Crystal record: MgInMnCl6 (P312)

MgInMnCl6 was built from MgInVF6 (P312) by replacing F by Cl, then replacing V by Mn.

The geometry is from r2SCAN (VASP, 500 eV cutoff) under symmetry constraints. Single-point runs followed with the hybrid HSE06 (VASP). Values from PBEsol (VASP) follow a separate relaxation.

Computing times, on virtual CPUs of a shared Intel Xeon server
Method | k-points | One run
r2SCAN (VASP) | 6×6×5 | not given
r2SCAN (GPAW) | 6×6×5 | 6.8 min on 8 CPUs
PBEsol (VASP) | 6×6×5 | not given
MS-B86bl (VASP) | 6×6×5 | not given
HSE06 (VASP) | 6×6×6 | not given
PBEsol+DMFT (w2dynamics) | 6×6×6 | not given
One run is the wall time to compute the 9-atom cell from scratch, at fixed geometry with those k-points, plus any analysis of its bands, orbitals and charges, which differs between methods. HSE06 (VASP) takes its exact exchange from every second k-point along each axis. DMFT's k-points and times are for primitive cells, which can have fewer atoms, and one run covers its bands and all the iterations of its loop.

A machine-learned potential finds that this structure, once disturbed, distorts and gains at least 31 meV per atom. The formation energy's elemental references include antiferromagnetic fcc Mn. HSE06 tends to make a metal's bands too wide and its moments too large, so a GGA is often nearer to measurement. The density of states is a broadened average over interpolated bands, and can be 20% or more from the value at the Fermi level itself. The spins were started parallel, and another order may lie lower.

Formation energy (eV/atom): r2SCAN gives −1.584, PBEsol gives −1.277
Spin moment per atom (μB): r2SCAN gives 0.45, HSE06 gives 0.45, PBEsol gives 0.47
Volume per atom (Å³): r2SCAN gives 23.87, PBEsol gives 23.40
Density of states at E_F (states/eV per atom): r2SCAN gives 0.12, HSE06 gives 0.03, PBEsol gives 0.18

It has no band gap in r2SCAN, and the states at the Fermi level are mainly In s and Cl p. It has none in HSE06 either. Dynamical mean-field theory (PBEsol+DMFT in w2dynamics; U = 6.8 eV and J = 0.76 eV on Mn d; a static U of 4 eV on Cl p) describes the paramagnet at 600 K. Such results depend on U and J, and some true Mott insulators stay metals. The paramagnet is a metal whose carriers scatter off the localised d electrons of Mn, so no mass enhancement is given. It has unscreened d moments of up to 4.8 μB.

At 0 K, the machine-learned potential MACE-MPA-0 finds it unstable, with imaginary vibration in a supercell of 72 atoms (down to 127i cm⁻¹).

The crystal is trigonal (P312). Its primitive cell in extended XYZ format, in Å:
9
Lattice="3.2089 0 5.558 -6.4178 0 0 0 -6.0227 0" pbc="T T T"
Cl 0.928 -4.613 1.849
Cl 1.143 -4.613 5.437
Cl -2.072 -4.613 3.829
Cl -1.143 -1.41 5.437
Cl 2.072 -1.41 3.829
Cl -0.928 -1.41 1.849
Mg 0 0 0
Mn 0 0 3.705
In -3.209 -3.011 1.853